Computed properties of Ni2PClBr2 (Pmm2)

The starting structure is that of CrSBr (Pmmn), with S replaced by equal parts of P and Cl and Cr replaced by Ni in one ordered arrangement.

How was it computed?
VASP relaxed the cell in PBE+D3(BJ), with PBE PAW potentials (P, Cl, Ni, Br), a 450 eV cutoff, Gaussian smearing of 0.1 eV.

Computing times, on virtual CPUs of a shared server
Method | k-points | One run
PBE+D3(BJ) (VASP) | 11×8×5 | 3.5 min on 2 CPUs
One run is the wall time to compute the 6-atom cell from scratch, at fixed geometry with those k-points, plus any analysis of its bands, orbitals and charges, which differs between methods.

The density of states is a broadened average over interpolated bands, and can be 20% or more from the value at the Fermi level itself. PBE+D3(BJ) often misses the gap of magnetic compounds like this one. The formation energy's elemental references include the Br2 molecule and orthorhombic P. Bulk Ni2PClBr2 was computed with parallel spins. At its relaxed geometry under PBE+D3(BJ), the lower of two antiparallel starts ends within 15 meV per magnetic atom, so the true order is left open. The k-mesh alone can make changes of about 3% in the density of states, so its trend here is hardly resolved.

Where are the atoms?
The crystal is orthorhombic (Pmm2). Its primitive cell in extended XYZ format, in Å:
6
Lattice="3.4786 0 0 0 4.7038 0 0 0 7.3964" pbc="T T T"
P 0 0 0.524
Cl 1.739 2.352 6.723
Ni 1.739 0 6.513
Ni 0 2.352 0.987
Br 0 0 4.815
Br 1.739 2.352 2.627

What does the calculation predict?
Property | PBE+D3(BJ)
Formation energy (eV/atom) | −0.361
Spin moment per atom (μB) | 0.21
Volume per atom (Å³) | 20.17
Density of states at E_F (states/eV per atom) | 0.37

It has no band gap in PBE+D3(BJ).